Relaxed structures: La2AsTe

In La2AsTe, a fraction x of the As atoms was replaced by Sb. Every composition used one cell of 12 atoms with 3 of these sites, and the atoms and the lattice relaxed.

La2AsTe (C2/m), relaxed in r2SCAN (our DFT code):
{"group": "C2/m", "cell": {"a": 6.351, "b": 6.345, "c": 6.347, "beta": 90.07}, "sites": [["As", "2c", 0, 0, 0.5], ["La", "2a", 0, 0, 0], ["La", "2d", 0, 0.5, 0.5], ["Te", "2b", 0, 0.5, 0]]}

La2AsTe (C2/m), relaxed in PBEsol (our DFT code):
{"group": "C2/m", "cell": {"a": 6.259, "b": 6.251, "c": 6.252, "beta": 90.08}, "sites": [["As", "2c", 0, 0, 0.5], ["La", "2a", 0, 0, 0], ["La", "2d", 0, 0.5, 0.5], ["Te", "2b", 0, 0.5, 0]]}

La2AsTe (C2/m), relaxed in N12 (VASP):
{"group": "C2/m", "cell": {"a": 6.261, "b": 6.254, "c": 6.256, "beta": 90.03}, "sites": [["As", "2c", 0, 0, 0.5], ["La", "2a", 0, 0, 0], ["La", "2d", 0, 0.5, 0.5], ["Te", "2b", 0, 0.5, 0]]}

La2AsTe (C2/m), relaxed in HSE06 (our DFT code):
{"group": "C2/m", "cell": {"a": 6.324, "b": 6.314, "c": 6.317, "beta": 90.08}, "sites": [["As", "2c", 0, 0, 0.5], ["La", "2a", 0, 0, 0], ["La", "2d", 0, 0.5, 0.5], ["Te", "2b", 0, 0.5, 0]]}

La2AsTe (C2/m), relaxed in LDA (CP2K):
{"group": "C2/m", "cell": {"a": 6.232, "b": 6.225, "c": 6.224, "beta": 90.07}, "sites": [["As", "2c", 0, 0, 0.5], ["La", "2a", 0, 0, 0], ["La", "2d", 0, 0.5, 0.5], ["Te", "2b", 0, 0.5, 0]]}

La6SbAs2Te3 (C2/m), relaxed in PBEsol (our DFT code):
{"group": "C2/m", "cell": {"a": 14.095, "b": 6.312, "c": 8.917, "beta": 108.35}, "sites": [["As", "4i", 0.1642, 0, 0.3336], ["La", "2a", 0, 0, 0], ["La", "2c", 0, 0, 0.5], ["La", "4i", 0.1716, 0.5, 0.3435], ["La", "4i", 0.1729, 0.5, 0.8276], ["Sb", "2b", 0, 0.5, 0], ["Te", "2d", 0, 0.5, 0.5], ["Te", "4i", 0.1669, 0, 0.833]]}

La6SbAs2Te3 (C2/m), relaxed in N12 (VASP):
{"group": "C2/m", "cell": {"a": 14.097, "b": 6.318, "c": 8.923, "beta": 108.37}, "sites": [["As", "4i", 0.164, 0, 0.3334], ["La", "2a", 0, 0, 0], ["La", "2c", 0, 0, 0.5], ["La", "4i", 0.1718, 0.5, 0.3441], ["La", "4i", 0.1731, 0.5, 0.8269], ["Sb", "2b", 0, 0.5, 0], ["Te", "2d", 0, 0.5, 0.5], ["Te", "4i", 0.1669, 0, 0.8332]]}

La6SbAs2Te3 (C2/m), relaxed in HSE06 (our DFT code):
{"group": "C2/m", "cell": {"a": 14.243, "b": 6.378, "c": 9.012, "beta": 108.35}, "sites": [["As", "4i", 0.1646, 0, 0.3339], ["La", "2a", 0, 0, 0], ["La", "2c", 0, 0, 0.5], ["La", "4i", 0.1716, 0.5, 0.3435], ["La", "4i", 0.173, 0.5, 0.8275], ["Sb", "2b", 0, 0.5, 0], ["Te", "2d", 0, 0.5, 0.5], ["Te", "4i", 0.1669, 0, 0.8329]]}

La6SbAs2Te3 (C2/m), relaxed in LDA (CP2K):
{"group": "C2/m", "cell": {"a": 14.03, "b": 6.286, "c": 8.883, "beta": 108.38}, "sites": [["As", "4i", 0.1641, 0, 0.3334], ["La", "2a", 0, 0, 0], ["La", "2c", 0, 0, 0.5], ["La", "4i", 0.1717, 0.5, 0.3436], ["La", "4i", 0.1731, 0.5, 0.8274], ["Sb", "2b", 0, 0.5, 0], ["Te", "2d", 0, 0.5, 0.5], ["Te", "4i", 0.1669, 0, 0.8331]]}

La6Sb2AsTe3 (C2/m), relaxed in PBEsol (our DFT code):
{"group": "C2/m", "cell": {"a": 14.219, "b": 6.366, "c": 8.993, "beta": 108.34}, "sites": [["As", "2b", 0, 0.5, 0], ["La", "2a", 0, 0, 0], ["La", "2c", 0, 0, 0.5], ["La", "4i", 0.1606, 0.5, 0.8393], ["La", "4i", 0.1613, 0.5, 0.3223], ["Sb", "4i", 0.1703, 0, 0.3345], ["Te", "2d", 0, 0.5, 0.5], ["Te", "4i", 0.1665, 0, 0.8337]]}

La6Sb2AsTe3 (C2/m), relaxed in N12 (VASP):
{"group": "C2/m", "cell": {"a": 14.222, "b": 6.372, "c": 8.999, "beta": 108.36}, "sites": [["As", "2b", 0, 0.5, 0], ["La", "2a", 0, 0, 0], ["La", "2c", 0, 0, 0.5], ["La", "4i", 0.1606, 0.5, 0.8402], ["La", "4i", 0.1611, 0.5, 0.3218], ["Sb", "4i", 0.1708, 0, 0.3348], ["Te", "2d", 0, 0.5, 0.5], ["Te", "4i", 0.1664, 0, 0.8333]]}

La6Sb2AsTe3 (C2/m), relaxed in LDA (CP2K):
{"group": "C2/m", "cell": {"a": 14.155, "b": 6.338, "c": 8.954, "beta": 108.35}, "sites": [["As", "2b", 0, 0.5, 0], ["La", "2a", 0, 0, 0], ["La", "2c", 0, 0, 0.5], ["La", "4i", 0.1605, 0.5, 0.8394], ["La", "4i", 0.1611, 0.5, 0.322], ["Sb", "4i", 0.1703, 0, 0.3346], ["Te", "2d", 0, 0.5, 0.5], ["Te", "4i", 0.1665, 0, 0.8335]]}

La2SbTe (C2/m), relaxed in r2SCAN (our DFT code):
{"group": "C2/m", "cell": {"a": 6.53, "b": 6.521, "c": 6.52, "beta": 90.07}, "sites": [["La", "2a", 0, 0, 0], ["La", "2d", 0, 0.5, 0.5], ["Sb", "2c", 0, 0, 0.5], ["Te", "2b", 0, 0.5, 0]]}

La2SbTe (C2/m), relaxed in PBEsol (our DFT code):
{"group": "C2/m", "cell": {"a": 6.426, "b": 6.417, "c": 6.416, "beta": 90.1}, "sites": [["La", "2a", 0, 0, 0], ["La", "2d", 0, 0.5, 0.5], ["Sb", "2c", 0, 0, 0.5], ["Te", "2b", 0, 0.5, 0]]}

La2SbTe (C2/m), relaxed in N12 (VASP):
{"group": "C2/m", "cell": {"a": 6.429, "b": 6.422, "c": 6.42, "beta": 90.05}, "sites": [["La", "2a", 0, 0, 0], ["La", "2d", 0, 0.5, 0.5], ["Sb", "2c", 0, 0, 0.5], ["Te", "2b", 0, 0.5, 0]]}

La2SbTe (C2/m), relaxed in LDA (CP2K):
{"group": "C2/m", "cell": {"a": 6.396, "b": 6.389, "c": 6.387, "beta": 90.05}, "sites": [["La", "2a", 0, 0, 0], ["La", "2d", 0, 0.5, 0.5], ["Sb", "2c", 0, 0, 0.5], ["Te", "2b", 0, 0.5, 0]]}
